Relaxed structures: ZrTiSi2

In ZrTiSi2, one Si atom in 16 (next to 2 Si, 4 Ti and 3 Zr) was replaced by Al or Ge. All runs used one cell of 32 atoms, in which the atoms and the lattice relaxed.

Al substituting for Si (next to 2 Si, 4 Ti and 3 Zr) in ZrTiSi2 (Pmn21), 1 in 16, relaxed in PBEsol:
32
Lattice="0 6.7056 5.155 0 -6.7083 5.1585 7.4158 0.0013 -5.1567" pbc="T T T"
Ti 5.571 -0.494 -0.652
Si 3.715 1.291 -0.732
Ti 1.919 -0.533 -0.638
Si 5.563 -4.854 0.726
Zr 3.707 -2.846 0.656
Si 1.853 1.853 0.725
Si 5.562 1.868 0.724
Zr 3.709 3.861 0.654
Si 1.852 -1.277 1.858
Si 5.555 -1.286 1.853
Ti 3.715 0.498 1.927
Si 5.564 5.43 1.856
Ti 0 0.499 1.962
Zr 1.88 -3.844 3.222
Zr 5.567 -3.848 3.235
Zr 1.849 2.859 3.233
Zr 5.536 2.863 3.22
Si 0 -1.884 3.321
Si 3.698 -1.867 3.31
Si 3.717 4.84 3.308
Al 0 -5.469 4.397
Si 0 1.296 4.421
Si 3.701 1.289 4.425
Ti 1.845 -0.496 4.505
Ti 5.497 -0.534 4.518
Zr 0 -2.833 5.829
Zr 0 3.866 5.813
Si 1.853 1.867 5.881
Si 1.861 -1.287 7.009
Ti 0 0.473 7.004
Ti 3.701 0.497 7.083
Si 0 -1.824 8.481

Ge substituting for Si (next to 2 Si, 4 Ti and 3 Zr) in ZrTiSi2 (Pmn21), 1 in 16, relaxed in PBEsol:
32
Lattice="0 6.7064 5.1453 0 -6.7051 5.1436 7.4097 -0.0007 -5.1444" pbc="T T T"
Ti 5.559 -0.497 -0.652
Si 3.706 1.28 -0.729
Ti 1.875 -0.517 -0.646
Si 5.538 -4.836 0.746
Zr 3.702 -2.844 0.652
Si 1.871 1.87 0.747
Si 5.558 1.865 0.732
Zr 3.708 3.862 0.653
Si 1.852 -1.275 1.845
Si 5.557 -1.284 1.842
Si 5.558 5.431 1.846
Ti 0 0.5 1.932
Ti 3.711 0.497 1.922
Zr 5.558 -3.853 3.23
Zr 1.867 -3.843 3.221
Zr 1.852 2.852 3.231
Zr 5.542 2.862 3.222
Si 0 -1.863 3.302
Si 3.704 -1.861 3.299
Si 3.706 4.845 3.3
Ge 0 -5.448 4.375
Si 0 1.283 4.413
Si 3.703 1.281 4.415
Ti 1.85 -0.497 4.492
Ti 5.534 -0.516 4.498
Zr 0 -2.844 5.8
Zr 0 3.861 5.8
Si 1.852 1.866 5.876
Si 1.853 -1.283 6.987
Ti 0 0.482 7.024
Ti 3.699 0.498 7.066
Si 0 -1.86 8.447
